Relaxed structures: Pt

One point defect at a time was put into pure Pt: Pt vacancy; H interstitial; N interstitial. The perfect cell has 27 atoms. Its lattice was held, and the atoms relaxed.

A neutral Pt vacancy in Pt (Fm-3m), 27-atom cell, relaxed in PBEsol (Quantum ESPRESSO):
{"group": "Fm-3m", "cell": {"a": 11.745}, "sites": [["Pt", "24e", 0, 0, 0.3322], ["Pt", "32f", 0.1667, 0.1667, 0.3333], ["Pt", "48h", 0, 0.1631, 0.1631]]}

A neutral H interstitial in Pt (Fm-3m), 27-atom cell, relaxed in PBEsol (Quantum ESPRESSO):
{"group": "Fm-3m", "cell": {"a": 11.745}, "sites": [["H", "4b", 0, 0, 0.5], ["Pt", "4a", 0, 0, 0], ["Pt", "24e", 0, 0, 0.3304], ["Pt", "32f", 0.167, 0.167, 0.333], ["Pt", "48h", 0, 0.1667, 0.1667]]}

A neutral N interstitial in Pt (Fm-3m), 27-atom cell, relaxed in PBEsol (Quantum ESPRESSO):
{"group": "F-43m", "cell": {"a": 11.745}, "sites": [["N", "4a", 0, 0, 0], ["Pt", "4c", 0.25, 0.25, 0.25], ["Pt", "16e", 0.083, 0.083, 0.583], ["Pt", "16e", 0.0924, 0.0924, 0.9076], ["Pt", "24g", 0.0833, 0.25, 0.75], ["Pt", "48h", 0.0836, 0.0836, 0.2505]]}
